Al3Co (Imm2)

This crystal was derived from Ru3Co (Imm2; itself made from Ru by substitution) by replacing Ru by Al.

Structure relaxed by PBEsol in the program VASP. Relaxed separately: the machine-learned potential MACE-MPA-0.

Computing times, on virtual CPUs of a shared server
Method | k-points | One run
PBEsol (VASP) | 13×13×13 | 78 s on 1 CPU
revTPSS (VASP) | 13×13×13 | 7.6 min on 2 CPUs
MACE-MPA-0 | n/a | under 1 s on 1 CPU
One run is the wall time to compute the 4-atom cell from scratch, at fixed geometry with those k-points, plus any analysis of its bands, orbitals and charges, which differs between methods.

A machine-learned potential finds that this structure, once disturbed, distorts and gains at least 47 meV per atom. The density of states is a broadened average over interpolated bands, and can be 20% or more from the value at the Fermi level itself. The properties listed below are for a state with no moment on Co. The Fermi velocity is from interpolated bands, which at times puts it 10 to 20% too low.

data_Al3Co
_symmetry_space_group_name_H-M 'Imm2'
_symmetry_Int_Tables_number 44
_cell_length_a 2.848
_cell_length_b 8.264
_cell_length_c 4.62
_cell_angle_alpha 90
_cell_angle_beta 90
_cell_angle_gamma 90
loop_
_atom_site_label
_atom_site_fract_x
_atom_site_fract_y
_atom_site_fract_z
Co1 0.5 0 0.1492
Al1 0 0.2245 0.315
Al2 0 0 0.7208

Property | Method and value
Formation energy (eV/atom) | PBEsol gives −0.237, MACE-MPA-0 gives −0.237
Volume per atom (Å³) | PBEsol gives 13.59, MACE-MPA-0 gives 13.77
Bulk modulus (GPa) | MACE-MPA-0 gives 112
Density of states at E_F (states/eV per atom) | PBEsol gives 0.34
Mean Fermi velocity (10⁵ m/s) | PBEsol gives 4.5

It has no band gap in PBEsol, and the states at the Fermi level are mainly Co d. Local-orbital PBE in the program CP2K has no result, as it didn't converge within the allowed steps.

At 0 K, MACE-MPA-0 finds it unstable, with imaginary vibration in a supercell of 64 atoms (down to 83i cm⁻¹).